Relaxed structures: CoAgCu6

Biaxial strain was applied to CoAgCu6 in the (001) plane. Positive strain is tensile. The atoms and the rest of the lattice relaxed, so that the only stress is the imposed one.

CoAgCu6 (P4/mmm), -1% biaxial strain in the (001) plane, spin-polarized, relaxed in PBE (Quantum ESPRESSO) (doubtful):
{"group": "P4/mmm", "cell": {"a": 3.667, "c": 7.412}, "sites": [["Ag", "1a", 0, 0, 0], ["Co", "1b", 0, 0, 0.5], ["Cu", "1c", 0.5, 0.5, 0], ["Cu", "1d", 0.5, 0.5, 0.5], ["Cu", "4i", 0, 0.5, 0.2646]]}

CoAgCu6 (P4/mmm), -2% biaxial strain in the (001) plane, spin-polarized, relaxed in PBE (Quantum ESPRESSO) (doubtful):
{"group": "P4/mmm", "cell": {"a": 3.63, "c": 7.513}, "sites": [["Ag", "1a", 0, 0, 0], ["Co", "1b", 0, 0, 0.5], ["Cu", "1c", 0.5, 0.5, 0], ["Cu", "1d", 0.5, 0.5, 0.5], ["Cu", "4i", 0, 0.5, 0.2642]]}

CoAgCu6 (P4/mmm), -3% biaxial strain in the (001) plane, spin-polarized, relaxed in PBE (Quantum ESPRESSO) (doubtful):
{"group": "P4/mmm", "cell": {"a": 3.593, "c": 7.615}, "sites": [["Ag", "1a", 0, 0, 0], ["Co", "1b", 0, 0, 0.5], ["Cu", "1c", 0.5, 0.5, 0], ["Cu", "1d", 0.5, 0.5, 0.5], ["Cu", "4i", 0, 0.5, 0.2639]]}

CoAgCu6 (P4/mmm), -3% biaxial strain in the (001) plane, other dimensions held, spin-polarized, relaxed in PBE (Quantum ESPRESSO) (doubtful):
{"group": "P4/mmm", "cell": {"a": 3.593, "c": 7.307}, "sites": [["Ag", "1a", 0, 0, 0], ["Co", "1b", 0, 0, 0.5], ["Cu", "1c", 0.5, 0.5, 0], ["Cu", "1d", 0.5, 0.5, 0.5], ["Cu", "4i", 0, 0.5, 0.2637]]}
